Relaxed structures from a DFT study of N on Sb's site in InSb (F-43m)

They can include metastable forms and reference structures, such as a clean host or a free molecule. Learned potentials proposed many of the starting structures, and made any amorphous part.

A periodic cell (In27NSb26), relaxed in r2SCAN+rVV10:
54
Lattice="9.7811 0 -9.7811 0 9.7811 -9.7811 9.7811 9.7811 0" pbc="T T T"
In 10.083 10.074 -19.263
In 12.755 12.735 -19.271
Sb 14.599 14.598 -17.972
N 11.412 11.417 -17.93
Sb 18.022 18.021 -17.937
In 12.746 10.072 -16.6
In 10.065 12.738 -16.593
In 9.776 6.526 -16.294
In 6.531 9.775 -16.294
In 16.282 13.053 -16.301
In 13.047 16.265 -16.295
Sb 11.422 8.233 -14.758
Sb 14.591 11.397 -14.755
Sb 8.225 11.428 -14.749
Sb 11.366 14.6 -14.748
Sb 17.932 14.668 -14.672
Sb 14.669 17.927 -14.676
In 9.776 9.772 -13.056
In 13.042 13.057 -13.069
In 9.783 3.276 -13.017
In 6.524 6.521 -13.043
In 13.046 6.536 -13.042
In 3.272 9.776 -13.028
In 16.307 9.798 -13.04
In 6.525 13.042 -13.04
Sb 8.154 8.147 -11.409
Sb 14.667 8.174 -11.403
Sb 11.413 11.416 -11.431
Sb 8.16 14.675 -11.404
Sb 14.673 14.669 -11.416
Sb 11.456 4.818 -11.338
Sb 4.818 11.432 -11.335
Sb 18.016 11.403 -11.327
Sb 11.408 18.016 -11.326
In 6.54 3.273 -9.782
In 3.27 6.525 -9.788
In 9.782 6.488 -9.788
In 16.308 6.536 -9.776
In 6.512 9.775 -9.788
In 13.025 9.796 -9.767
In 9.791 13.03 -9.775
Sb 11.415 8.13 -8.152
Sb 14.684 11.415 -8.154
Sb 11.411 14.68 -8.153
Sb 8.223 4.819 -8.117
Sb 4.805 8.236 -8.145
Sb 8.139 11.415 -8.149
In 6.522 6.537 -6.523
In 9.804 9.794 -6.538
In 13.033 13.031 -6.527
Sb 4.885 4.892 -4.899
Sb 8.161 8.174 -4.9
Sb 11.41 11.415 -4.874
In 9.785 6.537 -3.257

A periodic cell (In27NSb26, charge +2), relaxed in r2SCAN+rVV10:
54
Lattice="9.7811 0 -9.7811 0 9.7811 -9.7811 9.7811 9.7811 0" pbc="T T T"
Sb 17.924 17.888 -17.926
N 12.276 12.254 -17.47
Sb 13.855 13.81 -17.498
In 13.003 10.371 -16.439
In 10.392 12.962 -16.444
In 16.271 12.942 -16.202
In 12.946 16.246 -16.224
Sb 11.436 8.401 -14.856
Sb 8.367 11.47 -14.874
Sb 17.864 14.743 -14.753
Sb 14.72 17.88 -14.769
Sb 14.688 11.448 -14.427
Sb 11.424 14.687 -14.445
In 9.773 9.818 -13.069
In 6.513 6.549 -13.022
In 13.09 13.111 -12.802
Sb 11.289 4.899 -11.591
Sb 4.917 11.308 -11.601
Sb 17.865 11.493 -11.474
Sb 14.5 8.088 -11.418
Sb 8.173 8.168 -11.441
Sb 11.387 11.396 -11.361
Sb 8.076 14.494 -11.394
Sb 11.498 17.857 -11.45
Sb 14.76 14.759 -11.262
In 9.743 6.483 -9.821
In 6.504 9.767 -9.832
In 6.601 3.319 -9.663
In 12.999 9.787 -9.714
In 9.791 13.006 -9.696
In 3.324 6.585 -9.64
Sb 11.392 8.072 -8.167
Sb 14.697 11.403 -8.176
Sb 4.838 8.358 -8.067
Sb 8.088 11.387 -8.149
Sb 11.426 14.674 -8.149
Sb 8.358 4.804 -8.041
In 6.552 6.543 -6.582
In 9.748 9.729 -6.578
In 13.047 13.007 -6.559
In 6.562 0.055 -6.534
In 0.082 6.541 -6.51
Sb 4.88 4.912 -4.993
Sb 11.374 11.372 -4.987
Sb 8.141 8.135 -4.875
In 6.543 3.215 -3.483
In 3.174 6.564 -3.465
In 13.015 9.715 -3.426
In 9.706 13.015 -3.441
In 9.649 6.502 -3.166
In 6.49 9.66 -3.197
In 9.512 9.516 -0.378
In 3.118 3.118 -0.32
In 6.649 6.67 -0.259

A periodic cell (In27NSb26, charge -2), relaxed in r2SCAN+rVV10:
54
Lattice="9.7811 0 -9.7811 0 9.7811 -9.7811 9.7811 9.7811 0" pbc="T T T"
In 16.307 16.32 -19.536
In 12.713 12.619 -19.302
In 10.092 10.044 -19.245
Sb 14.549 14.568 -18.071
N 11.387 11.371 -17.959
Sb 17.995 18.012 -17.951
In 12.674 10.038 -16.674
In 10.045 12.622 -16.635
In 9.754 6.543 -16.271
In 6.538 9.772 -16.264
In 16.209 13.056 -16.335
In 13.024 16.197 -16.325
Sb 14.554 11.341 -14.797
Sb 11.276 14.573 -14.797
Sb 11.434 8.24 -14.748
Sb 8.204 11.465 -14.727
Sb 17.908 14.628 -14.684
Sb 14.636 17.887 -14.706
In 13.011 6.544 -13.06
In 9.75 9.774 -13.068
In 13.017 13.06 -13.143
In 9.793 3.304 -12.973
In 3.301 9.773 -13.02
In 16.297 9.857 -13.047
In 9.812 16.324 -13.038
In 16.298 16.293 -13.046
Sb 8.172 8.116 -11.397
Sb 14.677 8.169 -11.425
Sb 11.413 11.421 -11.444
Sb 4.845 11.466 -11.358
Sb 14.66 14.632 -11.435
Sb 8.155 14.69 -11.412
Sb 11.519 4.817 -11.311
Sb 18.021 11.377 -11.319
Sb 11.393 18.015 -11.345
In 6.581 3.299 -9.769
In 9.79 6.444 -9.771
In 3.293 6.546 -9.806
In 6.506 9.775 -9.817
In 13.039 9.794 -9.779
In 9.792 13.043 -9.778
Sb 11.413 8.137 -8.152
Sb 8.131 11.419 -8.155
Sb 14.697 11.421 -8.15
Sb 4.823 8.245 -8.133
Sb 11.414 14.707 -8.15
Sb 8.249 4.814 -8.046
In 6.502 6.546 -6.551
In 9.79 9.795 -6.521
In 13.034 13.038 -6.524
Sb 4.886 4.909 -4.897
Sb 8.139 8.171 -4.886
Sb 11.41 11.422 -4.857
In 6.521 3.263 -3.267

A periodic cell (In27NSb26, charge -4), relaxed in r2SCAN+rVV10:
54
Lattice="9.7811 0 -9.7811 0 9.7811 -9.7811 9.7811 9.7811 0" pbc="T T T"
In 16.305 16.299 -19.473
In 12.731 12.854 -19.266
In 10.354 10.09 -18.989
Sb 14.597 14.567 -17.955
Sb 17.965 18.044 -18.009
N 11.425 11.804 -17.924
In 12.487 10.1 -16.866
In 10.084 12.852 -16.616
In 9.73 6.624 -16.27
In 6.56 9.76 -16.275
In 13.058 16.236 -16.281
In 16.205 12.966 -16.249
Sb 14.51 11.181 -14.838
Sb 8.238 11.493 -14.767
Sb 11.477 8.264 -14.736
Sb 11.389 14.564 -14.74
Sb 17.938 14.601 -14.688
Sb 14.681 17.906 -14.662
In 12.97 6.539 -13.058
In 9.756 9.767 -13.102
In 13.098 12.962 -13.139
In 3.289 9.76 -12.998
In 16.317 9.858 -13.029
In 6.523 13.003 -13.041
In 16.306 16.228 -13.038
In 9.874 16.3 -13.033
In 19.513 12.981 -12.947
Sb 11.44 4.814 -11.352
Sb 8.145 8.138 -11.428
Sb 14.697 8.13 -11.424
Sb 11.402 11.407 -11.433
Sb 14.661 14.597 -11.404
Sb 8.141 14.699 -11.422
Sb 11.347 18.039 -11.369
Sb 4.802 11.489 -11.321
Sb 18.106 11.21 -11.23
In 9.766 6.471 -9.803
In 3.309 6.623 -9.824
In 6.477 9.764 -9.808
In 13.057 9.77 -9.796
In 16.397 12.984 -9.82
In 9.796 13.083 -9.774
Sb 8.137 11.413 -8.161
Sb 11.412 14.766 -8.154
Sb 8.221 4.817 -8.122
Sb 11.415 8.116 -8.15
Sb 4.843 8.268 -8.081
Sb 14.682 11.412 -8.144
In 6.513 6.536 -6.591
In 3.247 3.303 -6.528
In 9.769 9.769 -6.506
Sb 4.904 4.918 -4.88
Sb 8.143 8.129 -4.862
Sb 11.416 11.41 -4.874

A periodic cell (In27NSb26, charge -3, atomic moments summing to 0.6 μB), relaxed in r2SCAN+rVV10:
54
Lattice="9.7811 0 -9.7811 0 9.7811 -9.7811 9.7811 9.7811 0" pbc="T T T"
In 16.309 16.306 -19.515
In 12.731 12.649 -19.281
In 10.144 10.063 -19.198
Sb 14.547 14.562 -18.048
Sb 17.98 18.039 -17.979
N 11.407 11.445 -17.941
In 12.655 10.046 -16.698
In 10.06 12.648 -16.622
In 9.745 6.582 -16.281
In 6.539 9.767 -16.264
In 16.211 13.046 -16.32
In 13.024 16.199 -16.321
Sb 14.555 11.321 -14.796
Sb 11.298 14.561 -14.8
Sb 11.449 8.257 -14.743
Sb 8.205 11.473 -14.736
Sb 17.927 14.629 -14.69
Sb 14.638 17.885 -14.701
In 12.985 6.531 -13.06
In 9.737 9.762 -13.08
In 16.294 9.84 -13.052
In 13.032 13.048 -13.14
In 16.291 16.264 -13.053
In 9.778 3.279 -12.964
In 3.299 9.767 -13.017
In 9.834 16.306 -13.038
Sb 8.164 8.104 -11.407
Sb 14.678 8.154 -11.426
Sb 11.404 11.416 -11.448
Sb 4.835 11.472 -11.356
Sb 14.655 14.63 -11.417
Sb 8.151 14.693 -11.415
Sb 11.364 18.037 -11.358
Sb 11.508 4.8 -11.303
Sb 18.025 11.339 -11.312
In 6.592 3.278 -9.778
In 9.786 6.436 -9.779
In 3.285 6.583 -9.816
In 6.496 9.763 -9.829
In 13.043 9.791 -9.789
In 9.79 13.051 -9.78
Sb 11.409 8.135 -8.155
Sb 8.125 11.417 -8.163
Sb 11.407 14.732 -8.157
Sb 8.262 4.8 -8.056
Sb 4.831 8.258 -8.118
Sb 14.69 11.424 -8.147
In 6.504 6.53 -6.576
In 9.778 9.792 -6.519
In 13.027 13.058 -6.529
Sb 4.889 4.915 -4.893
Sb 8.14 8.154 -4.885
Sb 11.412 11.424 -4.864
In 6.518 3.256 -3.266

A periodic cell (In27NSb26, charge -1, atomic moments summing to 0.5 μB), relaxed in r2SCAN+rVV10:
54
Lattice="9.7811 0 -9.7811 0 9.7811 -9.7811 9.7811 9.7811 0" pbc="T T T"
In 10.087 10.064 -19.251
In 12.737 12.68 -19.275
Sb 14.578 14.587 -18.019
N 11.403 11.402 -17.936
Sb 18.011 18.018 -17.946
In 12.707 10.062 -16.638
In 10.056 12.689 -16.607
In 9.766 6.533 -16.286
In 6.534 9.772 -16.281
In 16.248 13.057 -16.315
In 13.034 16.234 -16.31
Sb 11.426 8.237 -14.757
Sb 14.57 11.371 -14.777
Sb 11.318 14.595 -14.768
Sb 8.212 11.447 -14.739
Sb 17.925 14.648 -14.677
Sb 14.652 17.906 -14.692
In 13.027 6.544 -13.054
In 9.761 9.773 -13.065
In 13.028 13.062 -13.108
In 9.789 3.286 -12.993
In 3.285 9.772 -13.024
In 16.298 9.826 -13.046
In 16.302 16.296 -13.048
Sb 8.163 8.13 -11.405
Sb 14.67 8.172 -11.415
Sb 11.411 11.419 -11.442
Sb 14.669 14.649 -11.427
Sb 8.153 14.676 -11.409
Sb 11.49 4.815 -11.324
Sb 4.827 11.446 -11.345
Sb 18.019 11.384 -11.322
Sb 11.396 18.018 -11.331
In 6.561 3.283 -9.777
In 3.281 6.534 -9.801
In 9.786 6.464 -9.782
In 16.31 6.54 -9.77
In 6.509 9.774 -9.804
In 13.028 9.796 -9.776
In 9.791 13.033 -9.777
Sb 11.411 8.134 -8.153
Sb 8.133 11.417 -8.151
Sb 14.688 11.416 -8.155
Sb 11.412 14.692 -8.154
Sb 8.233 4.817 -8.083
Sb 4.809 8.242 -8.143
In 6.507 6.543 -6.54
In 9.794 9.794 -6.529
In 13.033 13.034 -6.527
Sb 4.882 4.901 -4.9
Sb 8.146 8.171 -4.896
Sb 11.41 11.418 -4.867
In 6.515 3.259 -3.264
In 9.79 6.545 -3.251

A periodic cell (In27NSb26), relaxed in HSE06:
54
Lattice="9.7811 0 -9.7811 0 9.7811 -9.7811 9.7811 9.7811 0" pbc="T T T"
In 10.083 10.074 -19.263
In 12.755 12.735 -19.271
Sb 14.599 14.598 -17.972
N 11.412 11.417 -17.93
Sb 18.022 18.021 -17.937
In 12.746 10.072 -16.6
In 10.065 12.738 -16.593
In 9.776 6.526 -16.294
In 6.531 9.775 -16.294
In 16.282 13.053 -16.301
In 13.047 16.265 -16.295
Sb 11.422 8.233 -14.758
Sb 14.591 11.397 -14.755
Sb 8.225 11.428 -14.749
Sb 11.366 14.6 -14.748
Sb 17.932 14.668 -14.672
Sb 14.669 17.927 -14.676
In 9.776 9.772 -13.056
In 13.042 13.057 -13.069
In 9.783 3.276 -13.017
In 6.524 6.521 -13.043
In 13.046 6.536 -13.042
In 3.272 9.776 -13.028
In 16.307 9.798 -13.04
In 6.525 13.042 -13.04
Sb 8.154 8.147 -11.409
Sb 14.667 8.174 -11.403
Sb 11.413 11.416 -11.431
Sb 8.16 14.675 -11.404
Sb 14.673 14.669 -11.416
Sb 11.456 4.818 -11.338
Sb 4.818 11.432 -11.335
Sb 18.016 11.403 -11.327
Sb 11.408 18.016 -11.326
In 6.54 3.273 -9.782
In 3.27 6.525 -9.788
In 9.782 6.488 -9.788
In 16.308 6.536 -9.776
In 6.512 9.775 -9.788
In 13.025 9.796 -9.767
In 9.791 13.03 -9.775
Sb 11.415 8.13 -8.152
Sb 14.684 11.415 -8.154
Sb 11.411 14.68 -8.153
Sb 8.223 4.819 -8.117
Sb 4.805 8.236 -8.145
Sb 8.139 11.415 -8.149
In 6.522 6.537 -6.523
In 9.804 9.794 -6.538
In 13.033 13.031 -6.527
Sb 4.885 4.892 -4.899
Sb 8.161 8.174 -4.9
Sb 11.41 11.415 -4.874
In 9.785 6.537 -3.257

A periodic cell (In27NSb26, charge -1, net moment 1 μB), relaxed in HSE06:
54
Lattice="9.7811 0 -9.7811 0 9.7811 -9.7811 9.7811 9.7811 0" pbc="T T T"
In 10.087 10.067 -19.253
In 12.733 12.682 -19.271
Sb 14.581 14.589 -18.004
N 11.404 11.394 -17.938
Sb 18.006 18.013 -17.94
In 12.712 10.068 -16.635
In 10.065 12.687 -16.612
In 9.767 6.531 -16.287
In 6.531 9.774 -16.282
In 16.256 13.056 -16.316
In 13.034 16.245 -16.31
Sb 11.421 8.234 -14.755
Sb 14.578 11.382 -14.77
Sb 11.335 14.594 -14.766
Sb 8.212 11.441 -14.741
Sb 17.924 14.651 -14.675
Sb 14.655 17.908 -14.688
In 13.027 6.541 -13.052
In 9.759 9.774 -13.064
In 13.028 13.06 -13.097
In 9.789 3.284 -13.001
In 3.284 9.773 -13.025
In 16.299 9.823 -13.046
In 16.301 16.297 -13.046
Sb 8.16 8.13 -11.408
Sb 14.668 8.172 -11.414
Sb 11.407 11.415 -11.436
Sb 8.153 14.679 -11.409
Sb 14.668 14.652 -11.426
Sb 11.474 4.816 -11.327
Sb 4.826 11.441 -11.345
Sb 18.014 11.394 -11.328
Sb 11.401 18.013 -11.336
In 6.554 3.282 -9.777
In 3.279 6.533 -9.8
In 9.783 6.473 -9.782
In 16.307 6.539 -9.77
In 6.508 9.774 -9.804
In 13.029 9.797 -9.775
In 9.789 13.036 -9.779
Sb 11.41 8.139 -8.155
Sb 8.136 11.414 -8.156
Sb 14.685 11.415 -8.152
Sb 11.412 14.688 -8.155
Sb 8.232 4.816 -8.096
Sb 4.811 8.237 -8.146
In 6.51 6.541 -6.54
In 9.793 9.796 -6.531
In 13.033 13.036 -6.527
Sb 4.883 4.9 -4.9
Sb 8.148 8.172 -4.896
Sb 11.413 11.414 -4.871
In 6.517 3.258 -3.263
In 9.79 6.542 -3.255

A periodic cell (In27NSb26, charge -2), relaxed in HSE06:
54
Lattice="9.7811 0 -9.7811 0 9.7811 -9.7811 9.7811 9.7811 0" pbc="T T T"
In 16.307 16.32 -19.538
In 12.713 12.622 -19.29
In 10.095 10.052 -19.243
N 11.391 11.368 -17.954
Sb 14.559 14.574 -18.05
Sb 17.995 18.011 -17.947
In 12.679 10.046 -16.67
In 10.054 12.624 -16.635
In 9.756 6.54 -16.277
In 6.535 9.773 -16.269
In 16.223 13.056 -16.332
In 13.025 16.212 -16.322
Sb 14.561 11.355 -14.788
Sb 11.296 14.578 -14.789
Sb 11.425 8.236 -14.748
Sb 8.203 11.453 -14.728
Sb 17.913 14.634 -14.682
Sb 14.642 17.891 -14.7
In 13.008 6.544 -13.058
In 9.751 9.774 -13.066
In 13.018 13.06 -13.129
In 9.79 3.295 -12.982
In 3.296 9.773 -13.022
In 16.297 9.849 -13.049
In 9.811 16.323 -13.039
In 16.297 16.29 -13.048
Sb 8.166 8.117 -11.404
Sb 14.676 8.168 -11.424
Sb 11.409 11.418 -11.438
Sb 4.842 11.455 -11.359
Sb 14.662 14.636 -11.431
Sb 8.152 14.689 -11.416
Sb 11.501 4.816 -11.317
Sb 18.015 11.379 -11.323
Sb 11.394 18.012 -11.345
In 6.574 3.294 -9.77
In 3.287 6.543 -9.806
In 9.788 6.454 -9.774
In 6.507 9.774 -9.816
In 13.038 9.794 -9.781
In 9.788 13.046 -9.782
Sb 11.411 8.142 -8.153
Sb 8.136 11.417 -8.159
Sb 11.412 14.698 -8.152
Sb 8.244 4.814 -8.063
Sb 4.821 8.239 -8.141
Sb 14.69 11.419 -8.15
In 6.504 6.544 -6.555
In 9.787 9.795 -6.522
In 13.037 13.043 -6.522
Sb 4.888 4.91 -4.894
Sb 8.141 8.168 -4.888
Sb 11.413 11.419 -4.866
In 6.519 3.255 -3.267

A periodic cell (In27NSb26, charge +2), relaxed in HSE06:
54
Lattice="9.7811 0 -9.7811 0 9.7811 -9.7811 9.7811 9.7811 0" pbc="T T T"
Sb 17.925 17.894 -17.915
Sb 13.832 13.794 -17.458
N 12.258 12.244 -17.449
In 13.013 10.368 -16.438
In 10.385 12.983 -16.441
In 16.273 12.931 -16.198
In 12.935 16.25 -16.217
Sb 11.443 8.398 -14.859
Sb 8.37 11.47 -14.873
Sb 14.717 17.877 -14.766
Sb 17.864 14.736 -14.749
Sb 14.687 11.449 -14.433
Sb 11.431 14.686 -14.443
In 9.779 9.815 -13.075
In 6.518 6.548 -13.022
In 13.092 13.105 -12.806
Sb 11.301 4.892 -11.583
Sb 4.906 11.314 -11.591
Sb 17.863 11.495 -11.477
Sb 11.498 17.856 -11.456
Sb 14.499 8.1 -11.428
Sb 8.175 8.174 -11.442
Sb 11.387 11.397 -11.364
Sb 8.088 14.492 -11.405
Sb 14.758 14.757 -11.27
In 9.747 6.486 -9.826
In 6.505 9.77 -9.833
In 6.595 3.317 -9.668
In 12.994 9.786 -9.714
In 9.793 13.003 -9.695
In 3.324 6.583 -9.649
Sb 11.388 8.076 -8.164
Sb 14.695 11.403 -8.174
Sb 8.348 4.814 -8.053
Sb 4.84 8.353 -8.076
Sb 8.092 11.384 -8.147
Sb 11.426 14.679 -8.148
In 6.551 6.545 -6.577
In 9.748 9.728 -6.569
In 13.046 13.009 -6.562
In 6.558 0.057 -6.526
In 0.08 6.538 -6.505
Sb 4.882 4.91 -4.993
Sb 11.379 11.376 -4.984
Sb 8.137 8.134 -4.872
In 6.54 3.212 -3.481
In 3.179 6.559 -3.465
In 13.019 9.717 -3.425
In 9.713 13.017 -3.436
In 9.653 6.503 -3.172
In 6.491 9.665 -3.2
In 9.483 9.485 -0.406
In 3.115 3.114 -0.294
In 6.695 6.712 -0.308

A periodic cell (In27NSb26, charge -4), relaxed in HSE06:
54
Lattice="9.7811 0 -9.7811 0 9.7811 -9.7811 9.7811 9.7811 0" pbc="T T T"
In 16.306 16.299 -19.48
In 12.729 12.875 -19.263
In 10.358 10.093 -18.985
Sb 14.61 14.578 -17.951
Sb 17.967 18.041 -18.007
N 11.425 11.824 -17.924
In 12.484 10.105 -16.869
In 10.087 12.874 -16.617
In 9.729 6.619 -16.267
In 6.559 9.752 -16.279
In 13.059 16.239 -16.283
In 16.208 12.961 -16.247
Sb 14.513 11.177 -14.837
Sb 8.242 11.485 -14.775
Sb 11.475 8.265 -14.734
Sb 11.396 14.578 -14.728
Sb 17.938 14.599 -14.684
Sb 14.679 17.908 -14.662
In 12.969 6.536 -13.061
In 9.756 9.761 -13.097
In 13.103 12.959 -13.137
In 3.287 9.753 -12.998
In 16.317 9.853 -13.028
In 6.521 12.997 -13.042
In 16.304 16.227 -13.041
In 9.867 16.301 -13.031
In 19.51 12.974 -12.946
Sb 11.434 4.821 -11.359
Sb 8.143 8.135 -11.427
Sb 14.688 8.129 -11.425
Sb 11.402 11.407 -11.431
Sb 14.665 14.599 -11.406
Sb 8.141 14.691 -11.421
Sb 11.347 18.036 -11.368
Sb 4.796 11.484 -11.317
Sb 18.105 11.2 -11.233
In 9.766 6.474 -9.802
In 3.308 6.618 -9.826
In 6.479 9.76 -9.808
In 13.055 9.773 -9.79
In 16.398 12.976 -9.827
In 9.797 13.076 -9.771
Sb 8.139 11.411 -8.161
Sb 11.411 14.764 -8.154
Sb 8.213 4.822 -8.128
Sb 11.414 8.121 -8.149
Sb 4.844 8.268 -8.083
Sb 14.685 11.417 -8.14
In 6.51 6.533 -6.59
In 3.244 3.3 -6.531
In 9.775 9.773 -6.507
Sb 4.902 4.911 -4.881
Sb 8.144 8.13 -4.871
Sb 11.421 11.415 -4.871

A periodic cell (In27NSb26, charge -3, net moment 1 μB), relaxed in HSE06:
54
Lattice="9.7811 0 -9.7811 0 9.7811 -9.7811 9.7811 9.7811 0" pbc="T T T"
In 16.304 16.305 -19.512
In 12.728 12.66 -19.276
In 10.152 10.073 -19.188
Sb 14.552 14.563 -18.026
Sb 17.978 18.031 -17.978
N 11.41 11.461 -17.938
In 12.651 10.057 -16.702
In 10.066 12.659 -16.624
In 9.745 6.581 -16.285
In 6.537 9.764 -16.271
In 16.221 13.041 -16.316
In 13.026 16.211 -16.32
Sb 14.561 11.328 -14.79
Sb 11.32 14.562 -14.794
Sb 11.444 8.249 -14.741
Sb 8.203 11.461 -14.736
Sb 17.926 14.634 -14.689
Sb 14.644 17.888 -14.696
In 12.983 6.53 -13.056
In 9.742 9.764 -13.078
In 16.295 9.837 -13.05
In 13.034 13.041 -13.13
In 16.293 16.268 -13.052
In 9.775 3.273 -12.973
In 3.292 9.765 -13.019
In 9.836 16.306 -13.043
Sb 8.162 8.11 -11.409
Sb 14.679 8.15 -11.427
Sb 11.401 11.412 -11.439
Sb 4.834 11.461 -11.357
Sb 14.655 14.634 -11.419
Sb 8.147 14.697 -11.419
Sb 11.367 18.029 -11.36
Sb 11.489 4.798 -11.31
Sb 18.022 11.343 -11.316
In 6.584 3.273 -9.783
In 9.784 6.445 -9.78
In 3.283 6.581 -9.815
In 6.496 9.763 -9.823
In 13.045 9.787 -9.791
In 9.786 13.056 -9.784
Sb 11.408 8.138 -8.156
Sb 8.133 11.414 -8.165
Sb 11.407 14.724 -8.157
Sb 8.255 4.799 -8.074
Sb 4.832 8.25 -8.121
Sb 14.684 11.42 -8.148
In 6.508 6.529 -6.579
In 3.25 3.28 -6.527
In 9.776 9.787 -6.517
Sb 4.891 4.917 -4.891
Sb 8.139 8.15 -4.884
Sb 11.413 11.419 -4.872
In 6.518 3.252 -3.266

A periodic cell (In27NSb26), relaxed in DD-RSH-CAM:
54
Lattice="9.7811 0 -9.7811 0 9.7811 -9.7811 9.7811 9.7811 0" pbc="T T T"
In 10.086 10.081 -19.259
In 12.746 12.732 -19.263
Sb 14.596 14.595 -17.969
N 11.412 11.412 -17.933
Sb 18.022 18.019 -17.939
In 12.74 10.081 -16.604
In 10.077 12.731 -16.602
In 9.776 6.527 -16.293
In 6.532 9.775 -16.293
In 16.283 13.053 -16.301
In 13.046 16.269 -16.297
Sb 11.425 8.233 -14.76
Sb 8.228 11.431 -14.753
Sb 14.591 11.397 -14.756
Sb 11.37 14.597 -14.751
Sb 17.93 14.668 -14.671
Sb 14.668 17.925 -14.677
In 9.774 9.773 -13.059
In 13.042 13.056 -13.068
In 9.783 3.276 -13.019
In 6.523 6.523 -13.042
In 13.046 6.536 -13.041
In 3.274 9.774 -13.027
In 16.307 9.8 -13.04
Sb 8.156 8.145 -11.41
Sb 14.667 8.176 -11.402
Sb 11.411 11.413 -11.431
Sb 8.162 14.674 -11.402
Sb 14.673 14.668 -11.417
Sb 11.452 4.815 -11.335
Sb 4.815 11.432 -11.332
Sb 18.017 11.403 -11.326
Sb 11.405 18.017 -11.323
In 6.539 3.274 -9.782
In 3.272 6.527 -9.789
In 9.78 6.49 -9.786
In 16.305 6.537 -9.777
In 6.511 9.774 -9.79
In 13.024 9.798 -9.766
In 9.792 13.029 -9.774
Sb 11.413 8.132 -8.152
Sb 8.138 11.413 -8.152
Sb 14.685 11.413 -8.152
Sb 11.412 14.681 -8.153
Sb 8.228 4.813 -8.118
Sb 4.803 8.237 -8.142
In 6.524 6.537 -6.524
In 9.803 9.797 -6.538
In 13.033 13.031 -6.528
Sb 4.884 4.892 -4.901
Sb 8.161 8.175 -4.901
Sb 11.413 11.413 -4.874
In 6.524 3.265 -3.259
In 9.784 6.538 -3.258

A periodic cell (In27NSb26, charge -1, net moment 1 μB), relaxed in DD-RSH-CAM:
54
Lattice="9.7811 0 -9.7811 0 9.7811 -9.7811 9.7811 9.7811 0" pbc="T T T"
In 12.728 12.677 -19.265
In 10.092 10.071 -19.248
Sb 14.577 14.586 -18.015
N 11.404 11.394 -17.938
Sb 18.01 18.016 -17.947
In 12.707 10.072 -16.639
In 10.07 12.682 -16.617
In 9.766 6.534 -16.287
In 6.534 9.774 -16.282
In 16.25 13.057 -16.317
In 13.034 16.24 -16.311
Sb 11.428 8.237 -14.758
Sb 14.574 11.374 -14.774
Sb 11.325 14.592 -14.769
Sb 8.214 11.449 -14.744
Sb 17.924 14.648 -14.676
Sb 14.653 17.907 -14.689
In 13.025 6.542 -13.052
In 9.759 9.774 -13.066
In 13.028 13.061 -13.103
In 9.79 3.285 -12.996
In 3.284 9.773 -13.022
In 16.299 9.826 -13.046
In 16.301 16.297 -13.047
Sb 8.161 8.13 -11.406
Sb 14.669 8.172 -11.414
Sb 11.409 11.416 -11.439
Sb 14.668 14.65 -11.426
Sb 8.154 14.679 -11.409
Sb 11.485 4.813 -11.323
Sb 4.823 11.449 -11.342
Sb 18.017 11.386 -11.325
Sb 11.395 18.016 -11.332
In 6.559 3.283 -9.777
In 3.28 6.536 -9.8
In 9.784 6.467 -9.781
In 16.307 6.54 -9.768
In 6.506 9.774 -9.804
In 13.028 9.797 -9.775
In 9.789 13.036 -9.778
Sb 11.41 8.136 -8.154
Sb 8.134 11.415 -8.155
Sb 14.688 11.415 -8.153
Sb 11.412 14.69 -8.155
Sb 8.235 4.813 -8.085
Sb 4.807 8.241 -8.139
In 6.51 6.542 -6.542
In 9.794 9.796 -6.531
In 13.033 13.035 -6.527
Sb 4.883 4.9 -4.9
Sb 8.147 8.172 -4.896
Sb 11.412 11.415 -4.868
In 6.517 3.258 -3.263
In 9.792 6.543 -3.255

A periodic cell (In27NSb26, charge -2), relaxed in DD-RSH-CAM:
54
Lattice="9.7811 0 -9.7811 0 9.7811 -9.7811 9.7811 9.7811 0" pbc="T T T"
In 16.307 16.321 -19.535
In 12.708 12.617 -19.285
In 10.1 10.057 -19.238
Sb 14.554 14.57 -18.063
N 11.39 11.368 -17.955
Sb 17.998 18.014 -17.954
In 12.674 10.05 -16.675
In 10.059 12.619 -16.64
In 9.755 6.543 -16.276
In 6.538 9.773 -16.268
In 16.216 13.057 -16.333
In 13.024 16.204 -16.323
Sb 11.433 8.239 -14.752
Sb 14.557 11.345 -14.792
Sb 11.283 14.574 -14.794
Sb 8.206 11.462 -14.731
Sb 17.913 14.631 -14.683
Sb 14.639 17.89 -14.702
In 13.006 6.545 -13.058
In 9.751 9.775 -13.068
In 13.017 13.061 -13.136
In 9.791 3.297 -12.976
In 3.296 9.773 -13.019
In 16.297 9.852 -13.049
In 9.813 16.323 -13.039
In 16.296 16.29 -13.049
Sb 8.167 8.116 -11.402
Sb 14.677 8.168 -11.425
Sb 11.41 11.419 -11.441
Sb 4.839 11.463 -11.356
Sb 14.661 14.633 -11.431
Sb 8.153 14.69 -11.415
Sb 11.512 4.812 -11.313
Sb 18.019 11.371 -11.32
Sb 11.388 18.015 -11.342
In 6.58 3.296 -9.77
In 9.789 6.448 -9.773
In 3.288 6.546 -9.807
In 6.504 9.775 -9.815
In 13.039 9.794 -9.781
In 9.789 13.046 -9.782
Sb 11.412 8.139 -8.152
Sb 8.133 11.418 -8.157
Sb 14.693 11.419 -8.151
Sb 11.412 14.702 -8.152
Sb 8.248 4.811 -8.052
Sb 4.818 8.242 -8.134
In 6.504 6.545 -6.556
In 9.787 9.795 -6.522
In 13.036 13.042 -6.523
Sb 4.887 4.911 -4.895
Sb 8.14 8.168 -4.887
Sb 11.412 11.42 -4.862
In 6.52 3.257 -3.267
